Relaxed structures: Y3Au2Ag3

Films of Y3Au2Ag3 with (10-10) faces were cut to different thicknesses. Each has the bulk's composition, and bare surfaces. Indices refer to the conventional cell of the ordered crystal (P-62m). The in-plane lattice was held at the bulk's, and all atoms relaxed.

The (10-10) surface of Y3Au2Ag3 (P-62m), 6.4 Å film, relaxed in r2SCAN:
8
Lattice="3.7497 0 0 0 7.4644 0 0 0 18.0401" pbc="T T F"
Y 0 5.247 6.693
Au 1.875 0.061 6.823
Ag 1.875 2.857 7.565
Y 0 0.687 9.02
Ag 1.875 5.377 9.02
Ag 1.875 2.857 10.475
Au 1.875 0.061 11.217
Y 0 5.247 11.348

The (10-10) surface of Y3Au2Ag3 (P-62m), 6.4 Å film, relaxed in PBEsol:
8
Lattice="3.7215 0 0 0 7.3695 0 0 0 18.0401" pbc="T T F"
Y 0 5.155 6.733
Au 1.861 0.053 6.855
Ag 1.861 2.823 7.591
Y 0 0.698 9.02
Ag 1.861 5.349 9.02
Ag 1.861 2.823 10.449
Au 1.861 0.053 11.185
Y 0 5.155 11.307

The (10-10) surface of Y3Au2Ag3 (P-62m), 12.8 Å film, relaxed in r2SCAN:
16
Lattice="3.7497 0 0 0 7.4644 0 0 0 24.422" pbc="T T F"
Au 1.875 0.006 6.729
Y 0 5.152 6.757
Ag 1.875 2.838 7.584
Y 0 0.69 8.892
Ag 1.875 5.408 9.087
Ag 1.875 2.897 10.467
Au 1.875 0.085 11.107
Y 0 5.318 11.602
Y 0 1.586 12.82
Au 1.875 3.818 13.315
Ag 1.875 6.629 13.955
Ag 1.875 1.676 15.335
Y 0 4.422 15.53
Ag 1.875 6.57 16.838
Y 0 1.419 17.665
Au 1.875 3.738 17.693

The (10-10) surface of Y3Au2Ag3 (P-62m), 12.8 Å film, relaxed in PBEsol:
16
Lattice="3.7215 0 0 0 7.3695 0 0 0 24.422" pbc="T T F"
Au 1.861 0.014 6.806
Y 0 5.083 6.825
Ag 1.861 2.812 7.653
Y 0 0.708 8.934
Ag 1.861 5.352 9.111
Ag 1.861 2.854 10.505
Au 1.861 0.067 11.115
Y 0 5.219 11.594
Y 0 1.534 12.828
Au 1.861 3.752 13.308
Ag 1.861 6.538 13.917
Ag 1.861 1.667 15.311
Y 0 4.393 15.488
Ag 1.861 6.496 16.769
Y 0 1.398 17.597
Au 1.861 3.699 17.616

The (10-10) surface of Y3Au2Ag3 (P-62m), 19.1 Å film, relaxed in r2SCAN:
24
Lattice="3.7497 0 0 0 7.4644 0 0 0 30.8039" pbc="T T F"
Au 1.875 0.007 6.714
Y 0 5.156 6.686
Ag 1.875 2.834 7.527
Y 0 0.693 8.864
Ag 1.875 5.378 9.031
Ag 1.875 2.872 10.419
Au 1.875 0.055 11.058
Y 0 5.29 11.562
Y 0 1.519 12.814
Au 1.875 3.758 13.246
Ag 1.875 6.653 13.937
Ag 1.875 1.697 15.402
Y 0 4.516 15.402
Ag 1.875 6.653 16.866
Au 1.875 3.758 17.558
Y 0 1.519 17.989
Y 0 5.29 19.242
Au 1.875 0.055 19.746
Ag 1.875 2.872 20.385
Ag 1.875 5.378 21.773
Y 0 0.693 21.939
Ag 1.875 2.834 23.277
Au 1.875 0.007 24.09
Y 0 5.156 24.118

The (10-10) surface of Y3Au2Ag3 (P-62m), 19.1 Å film, relaxed in PBEsol:
24
Lattice="3.7215 0 0 0 7.3695 0 0 0 30.8039" pbc="T T F"
Au 1.861 0.014 6.832
Y 0 5.088 6.793
Ag 1.861 2.809 7.637
Y 0 0.712 8.95
Ag 1.861 5.331 9.097
Ag 1.861 2.837 10.496
Au 1.861 0.046 11.114
Y 0 5.2 11.59
Y 0 1.476 12.873
Au 1.861 3.701 13.278
Ag 1.861 6.553 13.944
Ag 1.861 1.68 15.402
Y 0 4.48 15.402
Ag 1.861 6.553 16.86
Au 1.861 3.701 17.526
Y 0 1.476 17.931
Y 0 5.2 19.214
Au 1.861 0.046 19.69
Ag 1.861 2.837 20.308
Ag 1.861 5.331 21.707
Y 0 0.712 21.854
Ag 1.861 2.809 23.167
Au 1.861 0.014 23.972
Y 0 5.088 24.011
